Relaxed structures: CdZn2S3

In CdZn2S3, one S atom in 12 (site 4 of 4) was replaced by N, P or Cl. All runs used one cell of 24 atoms, in which the atoms and the lattice relaxed.

CdZn2S3 (R3), relaxed in PBE (VASP):
{"group": "R3", "cell": {"a": 6.862, "c": 19.504}, "sites": [["Cd", "3a", 0, 0, 0.5027], ["Cd", "3a", 0, 0, 0.8291], ["S", "3a", 0, 0, 0.0428], ["S", "3a", 0, 0, 0.3719], ["S", "3a", 0, 0, 0.6988], ["S", "9b", 0.0218, 0.6718, 0.8793], ["Zn", "3a", 0, 0, 0.1661], ["Zn", "9b", 0.006, 0.6723, 0.0003]]}

N substituting for S (site 4 of 4) in CdZn2S3 (R3), 1 in 12, relaxed in PBE (VASP):
24
Lattice="3.369 5.8354 0 3.369 -5.8354 0 3.369 1.9451 -12.9495" pbc="T T T"
S 4.386 -0.135 -10.675
S 7.797 2.105 -10.675
S 4.662 3.866 -10.675
Cd 6.738 0 -9.815
Cd 3.369 1.945 -9.715
Zn 6.738 3.89 -9.632
S 6.738 3.89 -7.262
S 6.738 0 -7.246
S 3.369 1.945 -7.169
Zn 4.512 -0.004 -6.444
Zn 7.848 1.93 -6.444
Zn 4.485 3.909 -6.444
S 4.467 -4 -4.102
S 4.6 0.034 -4.102
S 4.409 3.967 -4.102
Zn 6.738 0 -3.157
Cd 3.369 -1.945 -3.126
Cd 3.369 1.945 -2.904
S 6.738 0 -0.811
N 3.369 1.945 -0.713
S 3.369 -1.945 -0.615
Zn 4.34 0.302 -0.144
Zn 1.46 1.926 -0.144
Zn 4.307 3.608 -0.144

P substituting for S (site 4 of 4) in CdZn2S3 (R3), 1 in 12, spin-polarized, relaxed in PBE (VASP):
24
Lattice="3.4354 5.9503 0 3.4354 -5.9503 0 3.4354 1.9834 -12.9911" pbc="T T T"
S 4.49 -0.098 -10.636
S 7.976 2.111 -10.636
S 4.711 3.938 -10.636
Cd 6.871 0 -9.803
Cd 3.435 1.983 -9.669
Zn 6.871 3.967 -9.734
S 6.871 3.967 -7.324
S 6.871 0 -7.242
S 3.435 1.983 -7.124
Zn 4.601 -0.032 -6.5
Zn 7.979 1.982 -6.5
Zn 4.598 4 -6.5
S 4.488 -4.067 -4.143
S 4.713 -0.03 -4.143
S 4.54 4.097 -4.143
Cd 3.435 1.983 -3.257
Cd 3.435 -1.983 -3.154
Zn 6.871 0 -3.225
S 6.871 0 -0.827
P 3.435 1.983 -0.722
S 3.435 -1.983 -0.616
Zn 4.584 0.056 -0.043
Zn 1.192 1.953 -0.043
Zn 4.531 3.942 -0.043

Cl substituting for S (site 4 of 4) in CdZn2S3 (R3), 1 in 12, relaxed in PBE (VASP):
24
Lattice="3.4749 6.0187 0 3.4749 -6.0187 0 3.4749 2.0062 -13.1069" pbc="T T T"
Zn 7.92 -2.044 -13.028
Zn 4.694 0.182 -13.028
Zn 8.235 1.863 -13.028
S 4.542 -0.097 -10.714
S 8.069 2.134 -10.714
S 4.763 3.982 -10.714
Cd 6.95 0 -9.842
Zn 6.95 4.012 -9.816
Cd 3.475 2.006 -9.71
S 6.95 4.012 -7.402
S 6.95 0 -7.292
S 3.475 2.006 -7.158
Zn 4.656 -0.042 -6.584
Zn 8.06 2.007 -6.584
Zn 4.658 4.053 -6.584
S 4.52 -4.112 -4.186
S 4.776 -0.048 -4.186
S 4.603 4.16 -4.186
Cd 3.475 2.006 -3.547
Zn 6.95 0 -3.31
Cd 3.475 -2.006 -3.23
S 6.95 0 -0.859
Cl 3.475 2.006 -0.759
S 3.475 -2.006 -0.658
